Mg2Y3Al (P-3m1)

Mg2Y3Al was built from Mg2Y3In (P-3m1) by replacing In by Al.

We optimised the atoms and lattice with plane-wave r2SCAN in our DFT code, keeping the symmetry. For comparison we relaxed it with the hybrid HSE06 (our DFT code).

Computing times, on virtual CPUs of a shared AMD EPYC server
Method | k-points | One run
r2SCAN (our DFT code) | 8×8×6 | 26 s on 1 CPU
r2SCAN+SOC (our DFT code) | 8×8×6 | 67 s on 1 CPU
r2SCAN-L (VASP) | 8×8×6 | not given
HSE06 (our DFT code) | 7×7×5 | 37 s on 4 CPUs
One run is the wall time to compute the 6-atom cell from scratch, at fixed geometry with those k-points, plus any analysis of its bands, orbitals and charges, which differs between methods.

The plasma energy is the unscreened one, from the bands' slopes on the Fermi surface, which was sampled on a fine grid of its own, and not on the k-mesh. It is not the plasmon's energy, which is shifted by transitions between bands. Among metals that have been measured, Drude fits to optical data mostly come within 10% of such values for simple and noble metals. They are up to about 40% lower for transition metals and their compounds, and lower still for strongly correlated ones. The mean over directions is a root mean square. The resistivity is only the part that phonons cause in a perfect, ordered crystal, by the Boltzmann equation with harmonic phonons and no thermal expansion. In tests, half of 74 compounds measured 1.1 to 2 times r2SCAN's value, or 1.2 to 2.1 times PBEsol's, in part from their defects. A quarter measured more, carbides often several times as much, and a few about a third less than was computed. The mean over directions is the inverse of the mean conductivity, and is near a polycrystal's value. HSE06 tends to make a metal's bands too wide and its moments too large, so a GGA is often nearer to measurement.

The crystal is trigonal (P-3m1). Its primitive cell in extended XYZ format, in Å:
6
Lattice="5.2759 0 0 -2.638 4.5691 0 0 0 6.4713" pbc="T T T"
Mg 0 3.046 5.474
Mg 2.638 1.523 0.998
Y 0 0 0
Y 0 3.046 2.218
Y 2.638 1.523 4.254
Al 0 0 3.236

At 0 K, r2SCAN finds no imaginary vibration in a supercell of 48 atoms.

Formation energy (eV/atom): r2SCAN gives −0.259, HSE06 gives −0.283
Volume per atom (Å³): r2SCAN gives 26.00, HSE06 gives 25.94
Resistivity from phonons at 300 K (mean over directions), in μΩ cm: r2SCAN gives 40.2
Drude plasma energy (mean over directions), in eV: r2SCAN gives 3.16

It has no band gap in r2SCAN, and the states at the Fermi level are mainly Y d. It has none in HSE06 either. PBEsol in our DFT code disagrees on the resistivity from phonons at 300 K (mean over directions), giving 53.7 μΩ cm.